Relaxed structures: Ca2Cu2Ga

In Ca2Cu2Ga, a fraction x of the Cu atoms was replaced by Au. Every composition used one cell of 10 atoms with 4 of these sites, and the atoms and the lattice relaxed.

Ca2Cu2Ga (C2/m), relaxed in r2SCAN:
{"group": "C2/m", "cell": {"a": 6.844, "b": 8.961, "c": 4.274, "beta": 128.55}, "sites": [["Ca", "4g", 0, 0.3062, 0], ["Cu", "4i", 0.2481, 0.5, 0.7475], ["Ga", "2c", 0, 0, 0.5]]}

Ca2Cu2Ga (C2/m), relaxed in PBEsol:
{"group": "C2/m", "cell": {"a": 6.789, "b": 8.874, "c": 4.237, "beta": 128.54}, "sites": [["Ca", "4g", 0, 0.3051, 0], ["Cu", "4i", 0.2452, 0.5, 0.7447], ["Ga", "2c", 0, 0, 0.5]]}

Ca2Cu2Ga (C2/m), relaxed in r2SCAN+D4+SOC:
{"group": "C2/m", "cell": {"a": 6.818, "b": 8.914, "c": 4.264, "beta": 128.69}, "sites": [["Ca", "4g", 0, 0.3056, 0], ["Cu", "4i", 0.2473, 0.5, 0.747], ["Ga", "2c", 0, 0, 0.5]]}

Ca4Cu3AuGa2 (Cm), relaxed in PBEsol:
{"group": "Cm", "cell": {"a": 6.889, "b": 8.893, "c": 6.903, "beta": 103.05}, "sites": [["Au", "2a", 0.135, 0, 0.8642], ["Ca", "4b", 0.0029, 0.3044, 0.0025], ["Ca", "4b", 0.4967, 0.3051, 0.4978], ["Cu", "2a", 0.1251, 0.5, 0.3738], ["Cu", "2a", 0.369, 0.5, 0.1319], ["Cu", "2a", 0.38, 0, 0.6212], ["Ga", "2a", 0.2428, 0.5, 0.7513], ["Ga", "2a", 0.249, 0, 0.2571]]}

Ca4Cu3AuGa2 (Cm), relaxed in r2SCAN+D4+SOC:
{"group": "Cm", "cell": {"a": 6.905, "b": 8.935, "c": 6.913, "beta": 102.69}, "sites": [["Au", "2a", 0.1347, 0, 0.8649], ["Ca", "4b", 0.0019, 0.3047, 0.0021], ["Ca", "4b", 0.4971, 0.3059, 0.4987], ["Cu", "2a", 0.1243, 0.5, 0.3751], ["Cu", "2a", 0.3698, 0.5, 0.1303], ["Cu", "2a", 0.3807, 0, 0.6203], ["Ga", "2a", 0.2433, 0.5, 0.7512], ["Ga", "2a", 0.2491, 0, 0.2566]]}

Ca4Cu3AuGa2 (Cm), relaxed in HSE12s:
{"group": "Cm", "cell": {"a": 7.1, "b": 9.025, "c": 7.118, "beta": 104.2}, "sites": [["Au", "2a", 0.1358, 0, 0.8657], ["Ca", "4b", 0.0014, 0.3033, 0.0008], ["Ca", "4b", 0.4982, 0.3048, 0.4996], ["Cu", "2a", 0.1232, 0.5, 0.3772], ["Cu", "2a", 0.3708, 0.5, 0.1281], ["Cu", "2a", 0.3772, 0, 0.622], ["Ga", "2a", 0.2449, 0.5, 0.7513], ["Ga", "2a", 0.2487, 0, 0.2549]]}

Ca2CuAuGa (Cm), relaxed in r2SCAN:
{"group": "Cm", "cell": {"a": 7.038, "b": 8.975, "c": 4.358, "beta": 128.12}, "sites": [["Au", "2a", 0.2681, 0, 0.2702], ["Ca", "4b", 0.4992, 0.1954, 0.9994], ["Cu", "2a", 0.2517, 0.5, 0.7496], ["Ga", "2a", 0.4818, 0.5, 0.4814]]}

Ca2CuAuGa (Cm), relaxed in PBEsol:
{"group": "Cm", "cell": {"a": 6.982, "b": 8.911, "c": 4.325, "beta": 128.17}, "sites": [["Au", "2a", 0.2679, 0, 0.2696], ["Ca", "4b", 0.4997, 0.1957, 0.9999], ["Cu", "2a", 0.2502, 0.5, 0.7484], ["Ga", "2a", 0.4825, 0.5, 0.4823]]}

Ca2CuAuGa (Cm), relaxed in r2SCAN+D4+SOC:
{"group": "Cm", "cell": {"a": 6.987, "b": 8.951, "c": 4.351, "beta": 128.45}, "sites": [["Au", "2a", 0.2669, 0, 0.2679], ["Ca", "4b", 0.4985, 0.195, 0.9986], ["Cu", "2a", 0.2523, 0.5, 0.7513], ["Ga", "2a", 0.4838, 0.5, 0.4836]]}

Ca2CuAuGa (Cm), relaxed in HSE12s:
{"group": "Cm", "cell": {"a": 7.156, "b": 9.057, "c": 4.395, "beta": 127.77}, "sites": [["Au", "2a", 0.2651, 0, 0.2646], ["Ca", "4b", 0.4992, 0.1959, 0.9991], ["Cu", "2a", 0.2488, 0.5, 0.7494], ["Ga", "2a", 0.4877, 0.5, 0.4877]]}

Ca2CuAuGa (Cm), relaxed in HSE06:
{"group": "Cm", "cell": {"a": 7.119, "b": 9.051, "c": 4.393, "beta": 127.95}, "sites": [["Au", "2a", 0.2651, 0, 0.2661], ["Ca", "4b", 0.4993, 0.1953, 0.9993], ["Cu", "2a", 0.2501, 0.5, 0.7492], ["Ga", "2a", 0.4862, 0.5, 0.486]]}

Ca4CuAu3Ga2 (Cm), relaxed in PBEsol:
{"group": "Cm", "cell": {"a": 7.115, "b": 8.887, "c": 7.135, "beta": 104.43}, "sites": [["Au", "2a", 0.121, 0.5, 0.3768], ["Au", "2a", 0.1424, 0, 0.858], ["Au", "2a", 0.3691, 0.5, 0.1319], ["Ca", "4b", 0.0017, 0.3026, 0.9996], ["Ca", "4b", 0.498, 0.3053, 0.5005], ["Cu", "2a", 0.377, 0, 0.6242], ["Ga", "2a", 0.245, 0.5, 0.7539], ["Ga", "2a", 0.2461, 0, 0.2551]]}

Ca4CuAu3Ga2 (Cm), relaxed in r2SCAN+D4+SOC:
{"group": "Cm", "cell": {"a": 7.115, "b": 8.931, "c": 7.129, "beta": 104.0}, "sites": [["Au", "2a", 0.1196, 0.5, 0.3778], ["Au", "2a", 0.1426, 0, 0.8577], ["Au", "2a", 0.3697, 0.5, 0.1315], ["Ca", "4b", 0.0023, 0.303, 0.0006], ["Ca", "4b", 0.4967, 0.3062, 0.5001], ["Cu", "2a", 0.378, 0, 0.6236], ["Ga", "2a", 0.2459, 0, 0.2539], ["Ga", "2a", 0.2462, 0.5, 0.754]]}

Ca4CuAu3Ga2 (Cm), relaxed in HSE12s:
{"group": "Cm", "cell": {"a": 7.251, "b": 9.061, "c": 7.274, "beta": 104.89}, "sites": [["Au", "2a", 0.1205, 0.5, 0.3793], ["Au", "2a", 0.1424, 0, 0.8598], ["Au", "2a", 0.367, 0.5, 0.1313], ["Ca", "4b", 0.0026, 0.3023, 0.0016], ["Ca", "4b", 0.4966, 0.3059, 0.4991], ["Cu", "2a", 0.3767, 0, 0.623], ["Ga", "2a", 0.2453, 0, 0.2508], ["Ga", "2a", 0.2497, 0.5, 0.7544]]}

Ca2Au2Ga (C2/m), relaxed in r2SCAN:
{"group": "C2/m", "cell": {"a": 7.323, "b": 8.923, "c": 4.378, "beta": 126.56}, "sites": [["Au", "4i", 0.2387, 0.5, 0.7395], ["Ca", "4g", 0, 0.3028, 0], ["Ga", "2c", 0, 0, 0.5]]}

Ca2Au2Ga (C2/m), relaxed in PBEsol:
{"group": "C2/m", "cell": {"a": 7.251, "b": 8.867, "c": 4.363, "beta": 126.84}, "sites": [["Au", "4i", 0.2391, 0.5, 0.7396], ["Ca", "4g", 0, 0.3032, 0], ["Ga", "2c", 0, 0, 0.5]]}

Ca2Au2Ga (C2/m), relaxed in r2SCAN+D4+SOC:
{"group": "C2/m", "cell": {"a": 7.256, "b": 8.889, "c": 4.37, "beta": 126.87}, "sites": [["Au", "4i", 0.2396, 0.5, 0.74], ["Ca", "4g", 0, 0.3035, 0], ["Ga", "2c", 0, 0, 0.5]]}

Ca2Au2Ga (C2/m), relaxed in HSE12s:
{"group": "C2/m", "cell": {"a": 7.347, "b": 9.059, "c": 4.428, "beta": 126.89}, "sites": [["Au", "4i", 0.241, 0.5, 0.7422], ["Ca", "4g", 0, 0.3042, 0], ["Ga", "2c", 0, 0, 0.5]]}
